Relaxed structures: Ti2MoWH2

One point defect at a time was put into Ti2MoWH2: W-on-Mo antisite; B interstitial. The perfect cell has 24 atoms. Its lattice was held, and the atoms relaxed.

Ti2MoWH2 (Cm), relaxed in PBEsol:
{"group": "Cm", "cell": {"a": 4.574, "b": 3.216, "c": 9.131, "beta": 90.13}, "sites": [["H", "2a", 0.0767, 0, 0.9643], ["H", "2a", 0.0901, 0, 0.4583], ["Mo", "2a", 0.2124, 0, 0.151], ["Ti", "2a", 0.2039, 0.5, 0.8897], ["Ti", "2a", 0.2109, 0.5, 0.3871], ["W", "2a", 0.2059, 0, 0.6496]]}

A neutral W-on-Mo antisite in Ti2MoWH2 (Cm), 24-atom cell, relaxed in PBEsol:
24
Lattice="-1.8688 5.27 0.0204 -5.5915 0.0258 0.0204 1.9115 2.5865 9.1312" pbc="T T T"
W -3.575 0.566 1.392
Mo -0.777 0.553 1.38
Mo -4.508 3.199 1.4
Mo -1.715 3.189 1.395
Ti 0.175 1.847 3.538
Ti -2.625 1.871 3.562
Ti -3.57 4.506 3.556
Ti -0.771 4.483 3.562
H -1.229 2.844 4.209
H -4.04 2.873 4.208
H -4.977 5.505 4.225
H -2.184 5.489 4.208
W -1.673 3.159 5.948
W -4.466 3.171 5.958
W -5.403 5.807 5.97
W -2.606 5.793 5.958
Ti -3.515 4.467 8.148
Ti -0.722 4.462 8.136
Ti -4.458 7.102 8.157
Ti -1.661 7.094 8.152
H -1.193 2.819 8.796
H 1.612 2.795 8.796
H -2.115 5.448 8.816
H 0.69 5.425 8.816

A neutral B interstitial in Ti2MoWH2 (Cm), 24-atom cell, relaxed in PBEsol:
25
Lattice="-1.8688 5.27 0.0204 -5.5915 0.0258 0.0204 1.9115 2.5865 9.1312" pbc="T T T"
Mo -3.538 0.605 1.415
Mo -0.794 0.588 1.388
Mo -1.715 3.173 1.415
Mo -4.438 3.175 1.458
H -1.901 5.317 2.921
Ti -0.484 4.311 3.441
Ti -2.607 1.875 3.625
Ti 0.212 1.704 3.682
Ti -3.385 4.54 3.702
H -4.641 3.318 4.205
H -1.149 2.792 4.28
H -4.86 5.466 4.301
B -1.624 5.12 4.891
W -1.766 3.274 5.987
W -5.519 5.889 6.007
W -4.493 3.214 6.069
W -2.858 5.996 6.233
Ti -0.799 4.535 8.246
Ti -3.597 4.517 8.26
Ti -4.515 7.173 8.272
Ti -1.705 7.182 8.26
H -1.248 2.884 8.82
H 1.565 2.856 8.813
H 0.611 5.503 8.82
H -2.233 5.553 8.827
